Relaxed structures: InGa5P2As4

One point defect at a time was put into InGa5P2As4: Ga-on-P antisite (site 2 of 2); P-on-As antisite (site 3 of 4); Ga-on-As antisite (site 3 of 4). The perfect cell has 24 atoms. Its lattice was held, and the atoms relaxed.

A neutral Ga-on-P antisite (site 2 of 2) in InGa5P2As4 (Pmm2), 24-atom cell, spin-polarized, relaxed in r2SCAN:
24
Lattice="4.0007 4.0002 0 -4.0007 4.0002 0 0 -4.0002 17.0692" pbc="T T T"
Ga 0 0.054 0.038
Ga 0 3.946 0.038
P 0 2 1.387
Ga 0 6 1.398
Ga -1.932 2 2.744
Ga 1.932 2 2.744
As -2 4 4.165
As 2 4 4.165
Ga 0 -0.026 5.586
Ga 0 4.026 5.586
As 0 2 6.965
As 0 6 7.02
Ga -1.985 2 8.403
Ga 1.985 2 8.403
As -2 0 9.794
As 2 0 9.794
In 0 -0.018 11.435
In 0 4.018 11.435
As 0 -2 13.102
As 0 2 13.05
Ga -1.977 2 14.469
Ga 1.977 2 14.469
P -2 0 15.784
P 2 0 15.784

A neutral Ga-on-P antisite (site 2 of 2) in InGa5P2As4 (Pmm2), 24-atom cell, spin-polarized, relaxed in PBEsol:
24
Lattice="3.993 3.9927 0 -3.993 3.9927 0 0 -3.9927 17.0177" pbc="T T T"
Ga 0 0.056 0.039
Ga 0 3.936 0.039
P 0 1.996 1.38
Ga 0 5.989 1.393
Ga -1.928 1.996 2.726
Ga 1.928 1.996 2.726
As -1.996 3.993 4.144
As 1.996 3.993 4.144
Ga 0 -0.03 5.566
Ga 0 4.022 5.566
As 0 1.996 6.937
As 0 5.989 7.004
Ga -1.977 1.996 8.38
Ga 1.977 1.996 8.38
As -1.996 0 9.769
As 1.996 0 9.769
In 0 -0.024 11.405
In 0 4.017 11.405
As 0 1.996 13.006
As 0 -1.996 13.072
Ga -1.968 1.996 14.431
Ga 1.968 1.996 14.431
P -1.996 0 15.742
P 1.996 0 15.742

A neutral P-on-As antisite (site 3 of 4) in InGa5P2As4 (Pmm2), 24-atom cell, relaxed in r2SCAN:
24
Lattice="4.0007 4.0002 0 -4.0007 4.0002 0 0 -4.0002 17.0692" pbc="T T T"
Ga 0.005 0 0.067
Ga -0.005 4 0.067
P 0 2 1.395
P 0 6 1.395
Ga -2 1.994 2.723
Ga 2 2.006 2.723
As -2 4 4.138
As 2 4 4.159
Ga 0.012 0 5.573
Ga -0.012 4 5.573
As 0 2 6.999
As 0 6 6.999
Ga -2 1.956 8.428
Ga 2 2.045 8.428
P -2 0 9.789
As 2 0 9.794
In -0.039 0 11.405
In 0.039 4 11.405
As 0 -2 13.065
As 0 2 13.065
Ga -2 2.011 14.477
Ga 2 1.989 14.477
P -2 0 15.799
P 2 0 15.816

A neutral P-on-As antisite (site 3 of 4) in InGa5P2As4 (Pmm2), 24-atom cell, relaxed in PBEsol:
24
Lattice="3.993 3.9927 0 -3.993 3.9927 0 0 -3.9927 17.0177" pbc="T T T"
Ga 0.006 0 0.065
Ga -0.006 3.993 0.065
P 0 1.996 1.387
P 0 5.989 1.387
Ga -1.996 1.989 2.709
Ga 1.996 2.004 2.709
As -1.996 3.993 4.12
As 1.996 3.993 4.145
Ga 0.014 0 5.556
Ga -0.014 3.993 5.556
As 0 1.996 6.98
As 0 5.989 6.98
Ga -1.996 1.949 8.407
Ga 1.996 2.043 8.407
P -1.996 0 9.766
As 1.996 0 9.768
In -0.04 0 11.372
In 0.04 3.993 11.372
As 0 -1.996 13.025
As 0 1.996 13.025
Ga -1.996 2.008 14.436
Ga 1.996 1.985 14.436
P -1.996 0 15.75
P 1.996 0 15.77

A neutral Ga-on-As antisite (site 3 of 4) in InGa5P2As4 (Pmm2), 24-atom cell, relaxed in r2SCAN:
24
Lattice="4.0007 4.0002 0 -4.0007 4.0002 0 0 -4.0002 17.0692" pbc="T T T"
Ga -0.002 0 0.101
Ga 0.002 4 0.101
P 0 2 1.402
P 0 6 1.402
Ga -2 2.009 2.7
Ga 2 1.991 2.7
As -2 4 4.118
As 2 4 4.081
Ga -0.02 0 5.495
Ga 0.02 4 5.495
As 0 2 6.901
As 0 6 6.901
Ga -2 2.003 8.316
Ga 2 1.998 8.316
Ga -2 0 9.66
As 2 0 9.794
In -0.085 0 11.527
In 0.085 4 11.527
As 0 -2 13.173
As 0 2 13.173
Ga -2 2.001 14.568
Ga 2 1.999 14.568
P -2 0 15.875
P 2 0 15.867

A neutral Ga-on-As antisite (site 3 of 4) in InGa5P2As4 (Pmm2), 24-atom cell, relaxed in PBEsol:
24
Lattice="3.993 3.9927 0 -3.993 3.9927 0 0 -3.9927 17.0177" pbc="T T T"
Ga -0.003 0 0.098
Ga 0.003 3.993 0.098
P 0 1.996 1.395
P 0 5.989 1.395
Ga -1.996 2.008 2.687
Ga 1.996 1.985 2.687
As -1.996 3.993 4.108
As 1.996 3.993 4.064
Ga -0.023 0 5.48
Ga 0.023 3.993 5.48
As 0 1.996 6.885
As 0 5.989 6.885
Ga -1.996 2.01 8.299
Ga 1.996 1.983 8.299
Ga -1.996 0 9.625
As 1.996 0 9.778
In -0.093 0 11.489
In 0.093 3.993 11.489
As 0 -1.996 13.13
As 0 1.996 13.13
Ga -1.996 1.997 14.525
Ga 1.996 1.995 14.525
P -1.996 0 15.828
P 1.996 0 15.819
